Relaxed structures: Fe3Co

Films of Fe3Co with (010) faces were cut to different thicknesses. Each has the bulk's composition, and bare surfaces. Indices refer to the conventional cell of the ordered crystal (Cmmm). On the cubic axes of the simpler crystal in which Fe and Co aren't told apart, (010) is of the type {110}. The in-plane lattice was held at the bulk's, and all atoms relaxed.

The (010) surface of Fe3Co (Cmmm), 4.0 Å film, spin-polarized, relaxed in PBEsol (Quantum ESPRESSO):
8
Lattice="7.9377 0 0 0 2.7956 0 0 0 14.9802" pbc="T T F"
Fe 0 0 6.542
Fe 2.01 1.398 6.514
Fe 5.928 1.398 6.514
Co 3.969 0 6.577
Fe 0 1.398 8.438
Co 3.969 1.398 8.403
Fe 2.01 0 8.466
Fe 5.928 0 8.466

The (010) surface of Fe3Co (Cmmm), 5.9 Å film, spin-polarized, relaxed in PBEsol (Quantum ESPRESSO):
12
Lattice="7.9377 0 0 0 2.7956 0 0 0 16.9605" pbc="T T F"
Fe 0 0 6.506
Fe 2.013 1.398 6.483
Fe 5.925 1.398 6.483
Co 3.969 0 6.592
Fe 1.991 0 8.48
Fe 5.947 0 8.48
Fe 0 1.398 8.48
Co 3.969 1.398 8.48
Co 3.969 0 10.369
Fe 0 0 10.454
Fe 2.013 1.398 10.478
Fe 5.925 1.398 10.478

The (010) surface of Fe3Co (Cmmm), 7.9 Å film, spin-polarized, relaxed in PBEsol (Quantum ESPRESSO):
16
Lattice="7.9377 0 0 0 2.7956 0 0 0 18.9407" pbc="T T F"
Fe 0 0 6.503
Fe 2.009 1.398 6.471
Fe 5.929 1.398 6.471
Co 3.969 0 6.598
Fe 1.995 0 8.468
Fe 5.943 0 8.468
Fe 0 1.398 8.459
Co 3.969 1.398 8.474
Fe 0 0 10.482
Co 3.969 0 10.466
Fe 1.995 1.398 10.473
Fe 5.943 1.398 10.473
Co 3.969 1.398 12.343
Fe 0 1.398 12.437
Fe 2.009 0 12.47
Fe 5.929 0 12.47
